Relaxed structures: GaN

Biaxial strain was applied to GaN in the (110) plane. Positive strain is tensile. The atoms and the rest of the lattice relaxed, so that the only stress is the imposed one.

GaN (Fm-3m), +1.5% biaxial strain in the (110) plane, relaxed in r2SCAN+D4 (VASP):
{"group": "Immm", "cell": {"a": 2.957, "b": 3.02, "c": 4.271}, "sites": [["Ga", "2a", 0, 0, 0], ["N", "2c", 0, 0, 0.5]]}

GaN (Fm-3m), +1.5% biaxial strain in the (110) plane, relaxed in TM (VASP):
{"group": "Immm", "cell": {"a": 2.976, "b": 3.037, "c": 4.295}, "sites": [["Ga", "2a", 0, 0, 0], ["N", "2c", 0, 0, 0.5]]}

GaN (Fm-3m), +1.5% biaxial strain in the (110) plane, relaxed in HISS (our DFT code):
{"group": "Immm", "cell": {"a": 2.936, "b": 3.0, "c": 4.242}, "sites": [["Ga", "2a", 0, 0, 0], ["N", "2c", 0, 0, 0.5]]}

GaN (Fm-3m), +1.5% biaxial strain in the (110) plane, relaxed in LDA (CP2K):
{"group": "Immm", "cell": {"a": 2.953, "b": 3.017, "c": 4.267}, "sites": [["Ga", "2a", 0, 0, 0], ["N", "2c", 0, 0, 0.5]]}

GaN (Fm-3m), +3% biaxial strain in the (110) plane, relaxed in HSE06 (our DFT code):
{"group": "Immm", "cell": {"a": 2.942, "b": 3.066, "c": 4.335}, "sites": [["Ga", "2a", 0, 0, 0], ["N", "2c", 0, 0, 0.5]]}

GaN (Fm-3m), +3% biaxial strain in the (110) plane, relaxed in PBEsol (VASP):
{"group": "Immm", "cell": {"a": 2.951, "b": 3.075, "c": 4.349}, "sites": [["Ga", "2a", 0, 0, 0], ["N", "2c", 0, 0, 0.5]]}

GaN (Fm-3m), +3% biaxial strain in the (110) plane, relaxed in r2SCAN (our DFT code):
{"group": "Immm", "cell": {"a": 2.949, "b": 3.071, "c": 4.343}, "sites": [["Ga", "2a", 0, 0, 0], ["N", "2c", 0, 0, 0.5]]}

GaN (Fm-3m), +3% biaxial strain in the (110) plane, relaxed in r2SCAN+D4 (VASP):
{"group": "Immm", "cell": {"a": 2.941, "b": 3.065, "c": 4.334}, "sites": [["Ga", "2a", 0, 0, 0], ["N", "2c", 0, 0, 0.5]]}

GaN (Fm-3m), +3% biaxial strain in the (110) plane, relaxed in TM (VASP):
{"group": "Immm", "cell": {"a": 2.961, "b": 3.082, "c": 4.358}, "sites": [["Ga", "2a", 0, 0, 0], ["N", "2c", 0, 0, 0.5]]}

GaN (Fm-3m), +3% biaxial strain in the (110) plane, relaxed in HISS (our DFT code):
{"group": "Immm", "cell": {"a": 2.92, "b": 3.044, "c": 4.305}, "sites": [["Ga", "2a", 0, 0, 0], ["N", "2c", 0, 0, 0.5]]}

GaN (Fm-3m), +3% biaxial strain in the (110) plane, relaxed in LDA (CP2K):
{"group": "Immm", "cell": {"a": 2.937, "b": 3.062, "c": 4.33}, "sites": [["Ga", "2a", 0, 0, 0], ["N", "2c", 0, 0, 0.5]]}

GaN (Fm-3m), +4.5% biaxial strain in the (110) plane, relaxed in HSE06 (our DFT code):
{"group": "Immm", "cell": {"a": 2.929, "b": 3.11, "c": 4.398}, "sites": [["Ga", "2a", 0, 0, 0], ["N", "2c", 0, 0, 0.5]]}

GaN (Fm-3m), +4.5% biaxial strain in the (110) plane, relaxed in PBEsol (VASP):
{"group": "Immm", "cell": {"a": 2.938, "b": 3.12, "c": 4.413}, "sites": [["Ga", "2a", 0, 0, 0], ["N", "2c", 0, 0, 0.5]]}

GaN (Fm-3m), +4.5% biaxial strain in the (110) plane, relaxed in r2SCAN (our DFT code):
{"group": "Immm", "cell": {"a": 2.936, "b": 3.116, "c": 4.407}, "sites": [["Ga", "2a", 0, 0, 0], ["N", "2c", 0, 0, 0.5]]}

GaN (Fm-3m), +4.5% biaxial strain in the (110) plane, relaxed in AM05 (Quantum ESPRESSO):
{"group": "Immm", "cell": {"a": 2.937, "b": 3.12, "c": 4.412}, "sites": [["Ga", "2a", 0, 0, 0], ["N", "2c", 0, 0, 0.5]]}

GaN (Fm-3m), +4.5% biaxial strain in the (110) plane, relaxed in r2SCAN+D4 (VASP):
{"group": "Immm", "cell": {"a": 2.928, "b": 3.11, "c": 4.398}, "sites": [["Ga", "2a", 0, 0, 0], ["N", "2c", 0, 0, 0.5]]}

GaN (Fm-3m), +4.5% biaxial strain in the (110) plane, relaxed in TM (VASP):
{"group": "Immm", "cell": {"a": 2.946, "b": 3.127, "c": 4.422}, "sites": [["Ga", "2a", 0, 0, 0], ["N", "2c", 0, 0, 0.5]]}

GaN (Fm-3m), +4.5% biaxial strain in the (110) plane, relaxed in HISS (our DFT code):
{"group": "Immm", "cell": {"a": 2.906, "b": 3.088, "c": 4.367}, "sites": [["Ga", "2a", 0, 0, 0], ["N", "2c", 0, 0, 0.5]]}

GaN (Fm-3m), +4.5% biaxial strain in the (110) plane, relaxed in LDA (CP2K):
{"group": "Immm", "cell": {"a": 2.923, "b": 3.106, "c": 4.393}, "sites": [["Ga", "2a", 0, 0, 0], ["N", "2c", 0, 0, 0.5]]}

GaN (Fm-3m), +4.5% biaxial strain in the (110) plane, other dimensions held, relaxed in HSE06 (our DFT code):
{"group": "Immm", "cell": {"a": 2.976, "b": 3.11, "c": 4.398}, "sites": [["Ga", "2a", 0, 0, 0], ["N", "2c", 0, 0, 0.5]]}

GaN (Fm-3m), +4.5% biaxial strain in the (110) plane, other dimensions held, relaxed in PBEsol (VASP):
{"group": "Immm", "cell": {"a": 2.986, "b": 3.12, "c": 4.413}, "sites": [["Ga", "2a", 0, 0, 0], ["N", "2c", 0, 0, 0.5]]}

GaN (Fm-3m), +4.5% biaxial strain in the (110) plane, other dimensions held, relaxed in r2SCAN (our DFT code):
{"group": "Immm", "cell": {"a": 2.982, "b": 3.116, "c": 4.407}, "sites": [["Ga", "2a", 0, 0, 0], ["N", "2c", 0, 0, 0.5]]}

GaN (Fm-3m), +4.5% biaxial strain in the (110) plane, other dimensions held, relaxed in r2SCAN+D4 (VASP):
{"group": "Immm", "cell": {"a": 2.976, "b": 3.11, "c": 4.398}, "sites": [["Ga", "2a", 0, 0, 0], ["N", "2c", 0, 0, 0.5]]}

GaN (Fm-3m), +4.5% biaxial strain in the (110) plane, other dimensions held, relaxed in TM (VASP):
{"group": "Immm", "cell": {"a": 2.992, "b": 3.127, "c": 4.422}, "sites": [["Ga", "2a", 0, 0, 0], ["N", "2c", 0, 0, 0.5]]}

GaN (Fm-3m), +4.5% biaxial strain in the (110) plane, other dimensions held, relaxed in HISS (our DFT code):
{"group": "Immm", "cell": {"a": 2.955, "b": 3.088, "c": 4.367}, "sites": [["Ga", "2a", 0, 0, 0], ["N", "2c", 0, 0, 0.5]]}

GaN (Fm-3m), +4.5% biaxial strain in the (110) plane, other dimensions held, relaxed in LDA (CP2K):
{"group": "Immm", "cell": {"a": 2.972, "b": 3.106, "c": 4.393}, "sites": [["Ga", "2a", 0, 0, 0], ["N", "2c", 0, 0, 0.5]]}
